Computed properties of Ir7Zn (Fm-3m)

This crystal was built from Ir7Ga (Fm-3m) by replacing Ga by Zn.

r2SCAN: meta-GGA DFT (our DFT code), gave the structure
HSE06: hybrid DFT (our DFT code), relaxed for itself
PBEsol: plane-wave DFT (our DFT code), relaxed for itself
SevenNet-0: machine-learned potential, relaxed for itself

Computing times, on virtual CPUs of a shared Intel Xeon server
Method | k-points | One run
r2SCAN (our DFT code) | 8×8×8 | 61 s on 1 CPU
PBEsol (our DFT code) | 8×8×8 | 36 s on 1 CPU
SCAN (VASP) | 8×8×8 | not given
rMS-RPBEl (VASP) | 8×8×8 | not given
HSE06 (our DFT code) | 7×7×7 | 65 s on 6 CPUs
SevenNet-0 | n/a | under 1 s on 1 CPU
One run is the wall time to compute the 8-atom cell from scratch, at fixed geometry with those k-points, plus any analysis of its bands, orbitals and charges, which differs between methods.

HSE06 tends to make a metal's bands too wide and its moments too large, so a GGA is often nearer to measurement. The density of states is a broadened average over interpolated bands, and can be 20% or more from the value at the Fermi level itself.

Formation energy (eV/atom): r2SCAN gives −0.047, HSE06 gives −0.064, PBEsol gives −0.021, SevenNet-0 gives −0.019
Volume per atom (Å³): r2SCAN gives 14.11, HSE06 gives 13.95, PBEsol gives 13.95, SevenNet-0 gives 14.53
Bulk modulus (GPa): r2SCAN gives 340, HSE06 gives 352, PBEsol gives 348, SevenNet-0 gives 293
Density of states at E_F (states/eV per atom): r2SCAN gives 0.69, HSE06 gives 0.53, PBEsol gives 0.75
Shear modulus (GPa): r2SCAN gives 186, HSE06 gives 205, PBEsol gives 182, SevenNet-0 gives 62
Debye temperature from elasticity (K): r2SCAN gives 411, HSE06 gives 429, PBEsol gives 405, SevenNet-0 gives 243

It has no band gap in r2SCAN, and the states at the Fermi level are mainly Ir d. It has none in HSE06 either. With 10×10×10 k-points in place of 8×8×8, r2SCAN gives a density of states at E_F of 0.88 states/eV per atom. The tight-binding model GFN1-xTB disagrees on the bulk modulus, giving 193 GPa.

At 0 K, PBEsol finds no imaginary vibration at the zone centre.

The crystal is cubic (Fm-3m). Its primitive cell in fractional coordinates:
a, b, c = 5.425, 5.425, 5.425 Å; α, β, γ = 60°, 60°, 60°
Zn 0.5 0.5 0.5
Ir 0 0 0
Ir 0.5 0 0
Ir 0.5 0 0.5
Ir 0 0.5 0.5
Ir 0 0.5 0
Ir 0.5 0.5 0
Ir 0 0 0.5